Relaxed structures: Ga6N5P

In Ga6N5P, one N atom in 15 (site 2 of 5) was replaced by C, O or Ge. All runs used one cell of 36 atoms, in which the atoms and the lattice relaxed.

C substituting for N (site 2 of 5) in Ga6N5P (P3m1), 1 in 15, relaxed in r2SCAN (VASP):
{"group": "P31m", "cell": {"a": 5.668, "c": 16.4}, "sites": [["C", "1a", 0, 0, 0.8634], ["Ga", "1a", 0, 0, 0.3594], ["Ga", "1a", 0, 0, 0.6736], ["Ga", "1a", 0, 0, 0.9809], ["Ga", "2b", "1/3", "2/3", 0.3607], ["Ga", "2b", "1/3", "2/3", 0.6713], ["Ga", "2b", "1/3", "2/3", 0.9816], ["Ga", "3c", 0, 0.6645, 0.1398], ["Ga", "3c", 0, 0.6676, 0.5165], ["Ga", "3c", 0, 0.6697, 0.8277], ["N", "1a", 0, 0, 0.5508], ["N", "2b", "1/3", "2/3", 0.5493], ["N", "2b", "1/3", "2/3", 0.8642], ["N", "3c", 0, 0.6635, 0.0245], ["N", "3c", 0, 0.6635, 0.7054], ["N", "3c", 0, 0.6674, 0.3944], ["P", "1a", 0, 0, 0.213], ["P", "2b", "1/3", "2/3", 0.2147]]}

C substituting for N (site 2 of 5) in Ga6N5P (P3m1), 1 in 15, relaxed in PBEsol (VASP):
{"group": "P31m", "cell": {"a": 5.65, "c": 16.383}, "sites": [["C", "1a", 0, 0, 0.8633], ["Ga", "1a", 0, 0, 0.3596], ["Ga", "1a", 0, 0, 0.6738], ["Ga", "1a", 0, 0, 0.9808], ["Ga", "2b", "1/3", "2/3", 0.3608], ["Ga", "2b", "1/3", "2/3", 0.6713], ["Ga", "2b", "1/3", "2/3", 0.9814], ["Ga", "3c", 0, 0.6643, 0.1395], ["Ga", "3c", 0, 0.6676, 0.5166], ["Ga", "3c", 0, 0.6694, 0.8277], ["N", "1a", 0, 0, 0.551], ["N", "2b", "1/3", "2/3", 0.5494], ["N", "2b", "1/3", "2/3", 0.8641], ["N", "3c", 0, 0.6634, 0.7054], ["N", "3c", 0, 0.6635, 0.0242], ["N", "3c", 0, 0.6674, 0.3945], ["P", "1a", 0, 0, 0.2135], ["P", "2b", "1/3", "2/3", 0.2152]]}

O substituting for N (site 2 of 5) in Ga6N5P (P3m1), 1 in 15, relaxed in r2SCAN (VASP):
{"group": "P31m", "cell": {"a": 5.725, "c": 16.288}, "sites": [["Ga", "1a", 0, 0, 0.355], ["Ga", "1a", 0, 0, 0.6703], ["Ga", "1a", 0, 0, 0.9918], ["Ga", "2b", "1/3", "2/3", 0.3554], ["Ga", "2b", "1/3", "2/3", 0.6696], ["Ga", "2b", "1/3", "2/3", 0.988], ["Ga", "3c", 0, 0.6543, 0.8274], ["Ga", "3c", 0, 0.6659, 0.1444], ["Ga", "3c", 0, 0.667, 0.5127], ["N", "1a", 0, 0, 0.5504], ["N", "2b", "1/3", "2/3", 0.55], ["N", "2b", "1/3", "2/3", 0.8666], ["N", "3c", 0, 0.6669, 0.0228], ["N", "3c", 0, 0.6669, 0.3925], ["N", "3c", 0, 0.6674, 0.7083], ["O", "1a", 0, 0, 0.8664], ["P", "1a", 0, 0, 0.2106], ["P", "2b", "1/3", "2/3", 0.2111]]}

O substituting for N (site 2 of 5) in Ga6N5P (P3m1), 1 in 15, relaxed in PBEsol (VASP):
{"group": "P31m", "cell": {"a": 5.695, "c": 16.33}, "sites": [["Ga", "1a", 0, 0, 0.3561], ["Ga", "1a", 0, 0, 0.6704], ["Ga", "1a", 0, 0, 0.9905], ["Ga", "2b", "1/3", "2/3", 0.3567], ["Ga", "2b", "1/3", "2/3", 0.6695], ["Ga", "2b", "1/3", "2/3", 0.987], ["Ga", "3c", 0, 0.6543, 0.8267], ["Ga", "3c", 0, 0.6654, 0.143], ["Ga", "3c", 0, 0.6672, 0.5132], ["N", "1a", 0, 0, 0.5509], ["N", "2b", "1/3", "2/3", 0.5502], ["N", "2b", "1/3", "2/3", 0.8662], ["N", "3c", 0, 0.6664, 0.0225], ["N", "3c", 0, 0.6669, 0.708], ["N", "3c", 0, 0.6671, 0.3933], ["O", "1a", 0, 0, 0.8656], ["P", "1a", 0, 0, 0.2116], ["P", "2b", "1/3", "2/3", 0.2126]]}

Ge substituting for N (site 2 of 5) in Ga6N5P (P3m1), 1 in 15, relaxed in r2SCAN (VASP):
{"group": "P31m", "cell": {"a": 5.754, "c": 16.57}, "sites": [["Ga", "1a", 0, 0, 0.3573], ["Ga", "1a", 0, 0, 0.6742], ["Ga", "1a", 0, 0, 0.999], ["Ga", "2b", "1/3", "2/3", 0.3619], ["Ga", "2b", "1/3", "2/3", 0.6634], ["Ga", "2b", "1/3", "2/3", 0.9853], ["Ga", "3c", 0, 0.6223, 0.8212], ["Ga", "3c", 0, 0.6572, 0.1456], ["Ga", "3c", 0, 0.6707, 0.514], ["Ge", "1a", 0, 0, 0.8621], ["N", "1a", 0, 0, 0.5513], ["N", "2b", "1/3", "2/3", 0.5443], ["N", "2b", "1/3", "2/3", 0.866], ["N", "3c", 0, 0.653, 0.6999], ["N", "3c", 0, 0.6552, 0.0305], ["N", "3c", 0, 0.6696, 0.3939], ["P", "1a", 0, 0, 0.2119], ["P", "2b", "1/3", "2/3", 0.2185]]}

Ge substituting for N (site 2 of 5) in Ga6N5P (P3m1), 1 in 15, relaxed in PBEsol (VASP):
{"group": "P31m", "cell": {"a": 5.734, "c": 16.558}, "sites": [["Ga", "1a", 0, 0, 0.3573], ["Ga", "1a", 0, 0, 0.6748], ["Ga", "1a", 0, 0, 0.9988], ["Ga", "2b", "1/3", "2/3", 0.3626], ["Ga", "2b", "1/3", "2/3", 0.6633], ["Ga", "2b", "1/3", "2/3", 0.9849], ["Ga", "3c", 0, 0.6203, 0.8211], ["Ga", "3c", 0, 0.6562, 0.1449], ["Ga", "3c", 0, 0.6709, 0.5141], ["Ge", "1a", 0, 0, 0.8615], ["N", "1a", 0, 0, 0.5518], ["N", "2b", "1/3", "2/3", 0.5443], ["N", "2b", "1/3", "2/3", 0.8661], ["N", "3c", 0, 0.6527, 0.7], ["N", "3c", 0, 0.6551, 0.03], ["N", "3c", 0, 0.6699, 0.3941], ["P", "1a", 0, 0, 0.2119], ["P", "2b", "1/3", "2/3", 0.2193]]}
